Relaxed structures: Sr5MgS6

In Sr5MgS6, a fraction x of the S atoms was replaced by Se. Every composition used one cell of 12 atoms with 6 of these sites, and the atoms and the lattice relaxed.

Sr5MgSeS5 (Cm), relaxed in PBEsol:
{"group": "Cm", "cell": {"a": 7.211, "b": 12.524, "c": 7.201, "beta": 109.23}, "sites": [["Mg", "2a", 0.4929, 0, 0.5048], ["S", "2a", 0.266, 0, 0.7362], ["S", "4b", 0.2403, 0.3419, 0.742], ["S", "4b", 0.2603, 0.1589, 0.2587], ["Se", "2a", 0.2339, 0.5, 0.2637], ["Sr", "2a", 0.004, 0, 0.9975], ["Sr", "4b", 0.0045, 0.1696, 0.5019], ["Sr", "4b", 0.4964, 0.1706, 0.9964]]}

Sr5MgSe4S2 (C2/m), relaxed in PBEsol:
{"group": "C2/m", "cell": {"a": 7.392, "b": 12.745, "c": 7.389, "beta": 110.2}, "sites": [["Mg", "2d", 0, 0.5, 0.5], ["S", "4i", 0.24, 0.5, 0.2554], ["Se", "8j", 0.2353, 0.3411, 0.7369], ["Sr", "2a", 0, 0, 0], ["Sr", "4g", 0, 0.3373, 0], ["Sr", "4h", 0, 0.1594, 0.5]]}

Sr5MgSe5S (Cm), relaxed in PBEsol:
{"group": "Cm", "cell": {"a": 7.424, "b": 12.832, "c": 7.418, "beta": 109.81}, "sites": [["Mg", "2a", 0.4907, 0, 0.5069], ["S", "2a", 0.2637, 0, 0.74], ["Se", "2a", 0.2377, 0.5, 0.2578], ["Se", "4b", 0.2374, 0.3418, 0.7387], ["Se", "4b", 0.2636, 0.1592, 0.2617], ["Sr", "2a", 0.0041, 0, 0.998], ["Sr", "4b", 0.0044, 0.1628, 0.5021], ["Sr", "4b", 0.4965, 0.1657, 0.9962]]}

Sr5MgSe6 (C2/m), relaxed in PBEsol:
{"group": "C2/m", "cell": {"a": 7.457, "b": 12.92, "c": 7.452, "beta": 109.53}, "sites": [["Mg", "2d", 0, 0.5, 0.5], ["Se", "4i", 0.2354, 0.5, 0.2608], ["Se", "8j", 0.2384, 0.3414, 0.7399], ["Sr", "2a", 0, 0, 0], ["Sr", "4g", 0, 0.3313, 0], ["Sr", "4h", 0, 0.166, 0.5]]}
